Orthorhombic YCrGe2 from first principles

The starting structure is that of NdFeGe2 (Cmcm), with Nd replaced by Y and Fe replaced by Cr.

PBEsol: plane-wave DFT (GPAW), gave the structure
PET-OMat-S: machine-learned potential, relaxed for itself

Computing times, on virtual CPUs of a shared server
Method | k-points | One run
PBEsol (GPAW) | 8×8×8 | 4.6 min on 8 CPUs
PET-OMat-S | n/a | under 1 s on 1 CPU
One run is the wall time to compute the 8-atom cell from scratch, at fixed geometry with those k-points, plus any analysis of its bands, orbitals and charges, which differs between methods.

A machine-learned potential finds that this structure, once disturbed, distorts and gains at least 63 meV per atom. The density of states is a broadened average over interpolated bands, and can be 20% or more from the value at the Fermi level itself. Bulk YCrGe2 was computed with parallel spins. At its relaxed geometry under PBEsol, one antiparallel start ends about 130 meV per magnetic atom higher, and no other order was tried.

The crystal is orthorhombic (Cmcm). Its primitive cell in extended XYZ format, in Å:
8
Lattice="4.1832 0 0 0 0 4.5356 2.0916 -8.0867 0" pbc="T T T"
Cr 2.092 -3.043 1.134
Cr 4.183 -5.043 3.402
Ge 2.092 -0.653 1.134
Ge 4.183 -7.434 3.402
Ge 4.183 -4.269 1.134
Ge 2.092 -3.817 3.402
Y 2.092 -6.427 1.134
Y 4.183 -1.66 3.402

Method | Formation energy (eV/atom) | Spin moment per atom (μB) | Volume per atom (Å³) | Density of states at E_F (states/eV per atom)
PBEsol | n/a | 0.67 | 19.18 | 0.65
PET-OMat-S | −0.298 | n/a | 20.01 | n/a

It has no band gap in PBEsol.

At 0 K, PET-OMat-S finds it unstable, with imaginary vibration at the zone centre (down to 86i cm⁻¹).